Magnetic moments of Ho2NiAs2 (P63/mmc)

The starting structure is Materials Project mp-8787.

VASP relaxed the atoms and the lattice in PBE, with PBE PAW potentials (Ni_pv, As, Ho_3), a 520 eV cutoff, Gaussian smearing of 0.1 eV and 8×8×2 k-points along the computed cell's own vectors. The spins are collinear and spin–orbit coupling is left out, so no moment has an orbital part. An atom's moment is the part within a sphere round it, so the atoms' moments needn't add up to the cell's.

Computing times, on virtual CPUs of a shared Intel Xeon server
Method | k-points | Work | Runs | Total CPU time
PBE (VASP) | 8×8×2 | 1 cell of 10 atoms, relaxed | 8 | 5.3 h
A total includes any relaxation, mostly from another method's geometry, and further runs for band edges, spin states, other properties or references, whose cells and meshes can differ.

The 4f electrons of Ho are frozen in the core, as in Ho³⁺, so no computed moment includes theirs. By Hund's rules the free ion has 10 μB, from spin and orbit together, and a crystal's field can lower that. The PBE formation energy is against the pure elements, each relaxed by the same method, and has no fitted corrections. In a test on known compounds, such values lay typically 0.05 eV per atom from measured enthalpies, and over 0.18 in one case of ten. It doesn't show whether the crystal is stable against other compounds.

The crystal is hexagonal (P63/mmc). Its 10-atom cell in fractional coordinates:
a, b, c = 4.087, 4.087, 14.162 Å; α, β, γ = 90°, 90°, 120°
Ni 0 0 0.75
Ni 0 0 0.25
As 0.3333 0.6667 0.25
As 0 0 0
As 0 0 0.5
As 0.6667 0.3333 0.75
Ho 0.6667 0.3333 0.3829
Ho 0.3333 0.6667 0.8829
Ho 0.3333 0.6667 0.6171
Ho 0.6667 0.3333 0.1171

Spin moments in μB, without the 4f electrons of Ho, in the same order of atoms:
PBE: 0.00 0.00 0.00 0.00 0.00 0.00 0.00 0.00 0.00 0.00

Net spin moment of the 10-atom cell, without the 4f electrons of Ho: PBE gives 0.00 μB
Formation energy: PBE gives −1.235 eV/atom
Volume: PBE gives 20.48 Å³ per atom

In PBE the state given has no atom with a moment of 0.1 μB or more, and no gap or one of under 0.1 eV. Its spins started with sizes of 1.5 μB on Ni. The crystal was first relaxed from a start with parallel spins, and two other patterns of signs were then tried at that geometry. Both ended with much the same moments as the first. An order that wasn't tried may lie lower. The relaxation kept the symmetry of the atoms and their starting spins. Any distortions of under 0.02 Å were then averaged out.